Relaxed structures: ScTi4Ir5

Films of ScTi4Ir5 with (110) faces were cut to different thicknesses. Each has the bulk's composition, and bare surfaces. The in-plane lattice was held at the bulk's, and all atoms relaxed.

The (110) surface of ScTi4Ir5 (P4/mmm), 4.2 Å film, relaxed in r2SCAN:
20
Lattice="17.3043 0 0 0 4.1971 0 0 0 15.083" pbc="T T F"
Sc 0 2.099 6.425
Ti 3.656 2.099 6.438
Ti 6.997 2.099 6.425
Ti 10.308 2.099 6.425
Ti 13.648 2.099 6.438
Ir 2.172 0 6.648
Ir 5.415 0 6.616
Ir 8.652 0 6.626
Ir 11.89 0 6.616
Ir 15.132 0 6.648
Ir 2.172 2.099 8.435
Ir 15.132 2.099 8.435
Ir 5.415 2.099 8.467
Ir 8.652 2.099 8.457
Ir 11.89 2.099 8.467
Ti 3.656 0 8.645
Ti 13.648 0 8.645
Sc 0 0 8.658
Ti 6.997 0 8.658
Ti 10.308 0 8.658

The (110) surface of ScTi4Ir5 (P4/mmm), 4.2 Å film, relaxed in PBEsol:
20
Lattice="17.2257 0 0 0 4.1659 0 0 0 15.083" pbc="T T F"
Sc 0 2.083 6.42
Ti 3.628 2.083 6.439
Ti 6.958 2.083 6.431
Ti 10.267 2.083 6.431
Ti 13.598 2.083 6.439
Ir 5.365 0 6.627
Ir 8.613 0 6.636
Ir 11.861 0 6.627
Ir 2.127 0 6.657
Ir 15.099 0 6.657
Ir 2.127 2.083 8.426
Ir 8.613 2.083 8.447
Ir 15.099 2.083 8.426
Ir 5.365 2.083 8.456
Ir 11.861 2.083 8.456
Ti 3.628 0 8.644
Ti 13.598 0 8.644
Sc 0 0 8.663
Ti 6.958 0 8.652
Ti 10.267 0 8.652

The (110) surface of ScTi4Ir5 (P4/mmm), 6.2 Å film, relaxed in r2SCAN:
30
Lattice="17.3043 0 0 0 4.1971 0 0 0 17.1659" pbc="T T F"
Sc 0 2.099 6.295
Ti 6.972 2.099 6.301
Ti 10.332 2.099 6.301
Ti 3.602 2.099 6.352
Ti 13.703 2.099 6.352
Ir 2.062 0 6.641
Ir 5.359 0 6.603
Ir 8.652 0 6.588
Ir 11.945 0 6.603
Ir 15.242 0 6.641
Sc 0 0 8.583
Ti 3.695 0 8.583
Ti 7.02 0 8.583
Ti 10.285 0 8.583
Ti 13.609 0 8.583
Ir 2.205 2.099 8.583
Ir 5.511 2.099 8.583
Ir 8.652 2.099 8.583
Ir 11.793 2.099 8.583
Ir 15.099 2.099 8.583
Ir 2.062 0 10.525
Ir 15.242 0 10.525
Ir 5.359 0 10.562
Ir 8.652 0 10.578
Ir 11.945 0 10.562
Ti 3.602 2.099 10.814
Ti 13.703 2.099 10.814
Sc 0 2.099 10.871
Ti 6.972 2.099 10.865
Ti 10.332 2.099 10.865

The (110) surface of ScTi4Ir5 (P4/mmm), 6.2 Å film, relaxed in PBEsol:
30
Lattice="17.2257 0 0 0 4.1659 0 0 0 17.1659" pbc="T T F"
Sc 0 2.083 6.303
Ti 6.939 2.083 6.317
Ti 10.287 2.083 6.317
Ti 3.576 2.083 6.371
Ti 13.65 2.083 6.371
Ir 5.328 0 6.615
Ir 8.613 0 6.6
Ir 11.897 0 6.615
Ir 2.036 0 6.653
Ir 15.189 0 6.653
Sc 0 0 8.583
Ti 3.669 0 8.583
Ti 6.984 0 8.583
Ti 10.242 0 8.583
Ti 13.556 0 8.583
Ir 2.156 2.083 8.583
Ir 5.465 2.083 8.583
Ir 8.613 2.083 8.583
Ir 11.76 2.083 8.583
Ir 15.07 2.083 8.583
Ir 2.036 0 10.513
Ir 15.189 0 10.513
Ir 5.328 0 10.551
Ir 8.613 0 10.566
Ir 11.897 0 10.551
Ti 3.576 2.083 10.795
Ti 6.939 2.083 10.849
Ti 10.287 2.083 10.849
Ti 13.65 2.083 10.795
Sc 0 2.083 10.863
